Relaxed structures: PtNiCu2

In PtNiCu2, one Ni atom in 8 was replaced by Mn, Zn or Pd. All runs used one cell of 32 atoms, in which the atoms and the lattice relaxed.

PtNiCu2 (I4/mmm), relaxed in HISS:
{"group": "I4/mmm", "cell": {"a": 3.632, "c": 7.526}, "sites": [["Cu", "4d", 0, 0.5, 0.25], ["Ni", "2a", 0, 0, 0], ["Pt", "2b", 0, 0, 0.5]]}

Mn substituting for Ni in PtNiCu2 (I4/mmm), 1 in 8, spin-polarized, relaxed in r2SCAN (doubtful):
{"group": "P4/mmm", "cell": {"a": 7.351, "c": 7.331}, "sites": [["Cu", "8s", 0, 0.2532, 0.253], ["Cu", "8t", 0.2502, 0.5, 0.2509], ["Mn", "1a", 0, 0, 0], ["Ni", "1c", 0.5, 0.5, 0], ["Ni", "2f", 0, 0.5, 0], ["Ni", "4k", 0.2505, 0.2505, 0.5], ["Pt", "1b", 0, 0, 0.5], ["Pt", "1d", 0.5, 0.5, 0.5], ["Pt", "2e", 0, 0.5, 0.5], ["Pt", "4j", 0.2509, 0.2509, 0]]}

Mn substituting for Ni in PtNiCu2 (I4/mmm), 1 in 8, spin-polarized, relaxed in PBEsol:
{"group": "P4/mmm", "cell": {"a": 7.309, "c": 7.29}, "sites": [["Cu", "8s", 0, 0.2524, 0.2526], ["Cu", "8t", 0.2505, 0.5, 0.25], ["Mn", "1a", 0, 0, 0], ["Ni", "1c", 0.5, 0.5, 0], ["Ni", "2f", 0, 0.5, 0], ["Ni", "4k", 0.2505, 0.2505, 0.5], ["Pt", "1b", 0, 0, 0.5], ["Pt", "1d", 0.5, 0.5, 0.5], ["Pt", "2e", 0, 0.5, 0.5], ["Pt", "4j", 0.2496, 0.2496, 0]]}

Zn substituting for Ni in PtNiCu2 (I4/mmm), 1 in 8, relaxed in r2SCAN:
{"group": "P4/mmm", "cell": {"a": 7.329, "c": 7.339}, "sites": [["Cu", "8s", 0, 0.2525, 0.2521], ["Cu", "8t", 0.2504, 0.5, 0.2506], ["Ni", "1c", 0.5, 0.5, 0], ["Ni", "2f", 0, 0.5, 0], ["Ni", "4k", 0.2502, 0.2502, 0.5], ["Pt", "1b", 0, 0, 0.5], ["Pt", "1d", 0.5, 0.5, 0.5], ["Pt", "2e", 0, 0.5, 0.5], ["Pt", "4j", 0.2507, 0.2507, 0], ["Zn", "1a", 0, 0, 0]]}

Zn substituting for Ni in PtNiCu2 (I4/mmm), 1 in 8, relaxed in PBEsol:
{"group": "P4/mmm", "cell": {"a": 7.302, "c": 7.298}, "sites": [["Cu", "8s", 0, 0.2525, 0.2521], ["Cu", "8t", 0.2504, 0.5, 0.2506], ["Ni", "1c", 0.5, 0.5, 0], ["Ni", "2f", 0, 0.5, 0], ["Ni", "4k", 0.2502, 0.2502, 0.5], ["Pt", "1b", 0, 0, 0.5], ["Pt", "1d", 0.5, 0.5, 0.5], ["Pt", "2e", 0, 0.5, 0.5], ["Pt", "4j", 0.2507, 0.2507, 0], ["Zn", "1a", 0, 0, 0]]}

Zn substituting for Ni in PtNiCu2 (I4/mmm), 1 in 8, relaxed in HSE06:
{"group": "P4/mmm", "cell": {"a": 7.325, "c": 7.49}, "sites": [["Cu", "8s", 0, 0.2528, 0.2517], ["Cu", "8t", 0.2503, 0.5, 0.2507], ["Ni", "1c", 0.5, 0.5, 0], ["Ni", "2f", 0, 0.5, 0], ["Ni", "4k", 0.2503, 0.2503, 0.5], ["Pt", "1b", 0, 0, 0.5], ["Pt", "1d", 0.5, 0.5, 0.5], ["Pt", "2e", 0, 0.5, 0.5], ["Pt", "4j", 0.2518, 0.2518, 0], ["Zn", "1a", 0, 0, 0]]}

Zn substituting for Ni in PtNiCu2 (I4/mmm), 1 in 8, relaxed in HISS:
{"group": "P4/mmm", "cell": {"a": 7.3, "c": 7.5}, "sites": [["Cu", "8s", 0, 0.2527, 0.2514], ["Cu", "8t", 0.2503, 0.5, 0.2507], ["Ni", "1c", 0.5, 0.5, 0], ["Ni", "2f", 0, 0.5, 0], ["Ni", "4k", 0.2505, 0.2505, 0.5], ["Pt", "1b", 0, 0, 0.5], ["Pt", "1d", 0.5, 0.5, 0.5], ["Pt", "2e", 0, 0.5, 0.5], ["Pt", "4j", 0.2519, 0.2519, 0], ["Zn", "1a", 0, 0, 0]]}

Pd substituting for Ni in PtNiCu2 (I4/mmm), 1 in 8, spin-polarized, relaxed in r2SCAN:
{"group": "P4/mmm", "cell": {"a": 7.387, "c": 7.281}, "sites": [["Cu", "8s", 0, 0.2536, 0.251], ["Cu", "8t", 0.25, 0.5, 0.2528], ["Ni", "1c", 0.5, 0.5, 0], ["Ni", "2f", 0, 0.5, 0], ["Ni", "4k", 0.2497, 0.2497, 0.5], ["Pd", "1a", 0, 0, 0], ["Pt", "1b", 0, 0, 0.5], ["Pt", "1d", 0.5, 0.5, 0.5], ["Pt", "2e", 0, 0.5, 0.5], ["Pt", "4j", 0.2566, 0.2566, 0]]}

Pd substituting for Ni in PtNiCu2 (I4/mmm), 1 in 8, spin-polarized, relaxed in PBEsol:
{"group": "P4/mmm", "cell": {"a": 7.339, "c": 7.265}, "sites": [["Cu", "8s", 0, 0.2534, 0.251], ["Cu", "8t", 0.2501, 0.5, 0.2524], ["Ni", "1c", 0.5, 0.5, 0], ["Ni", "2f", 0, 0.5, 0], ["Ni", "4k", 0.2498, 0.2498, 0.5], ["Pd", "1a", 0, 0, 0], ["Pt", "1b", 0, 0, 0.5], ["Pt", "1d", 0.5, 0.5, 0.5], ["Pt", "2e", 0, 0.5, 0.5], ["Pt", "4j", 0.2563, 0.2563, 0]]}

Pd substituting for Ni in PtNiCu2 (I4/mmm), 1 in 8, spin-polarized, relaxed in HSE06 (doubtful):
{"group": "P4/mmm", "cell": {"a": 7.604, "c": 7.174}, "sites": [["Cu", "8s", 0, 0.2524, 0.2501], ["Cu", "8t", 0.2503, 0.5, 0.2511], ["Ni", "1c", 0.5, 0.5, 0], ["Ni", "2f", 0, 0.5, 0], ["Ni", "4k", 0.2498, 0.2498, 0.5], ["Pd", "1a", 0, 0, 0], ["Pt", "1b", 0, 0, 0.5], ["Pt", "1d", 0.5, 0.5, 0.5], ["Pt", "2e", 0, 0.5, 0.5], ["Pt", "4j", 0.2546, 0.2546, 0]]}

Pd substituting for Ni in PtNiCu2 (I4/mmm), 1 in 8, spin-polarized, relaxed in HISS (doubtful):
{"group": "P4/mmm", "cell": {"a": 7.625, "c": 7.136}, "sites": [["Cu", "8s", 0, 0.2523, 0.2502], ["Cu", "8t", 0.2503, 0.5, 0.251], ["Ni", "1c", 0.5, 0.5, 0], ["Ni", "2f", 0, 0.5, 0], ["Ni", "4k", 0.2498, 0.2498, 0.5], ["Pd", "1a", 0, 0, 0], ["Pt", "1b", 0, 0, 0.5], ["Pt", "1d", 0.5, 0.5, 0.5], ["Pt", "2e", 0, 0.5, 0.5], ["Pt", "4j", 0.2542, 0.2542, 0]]}
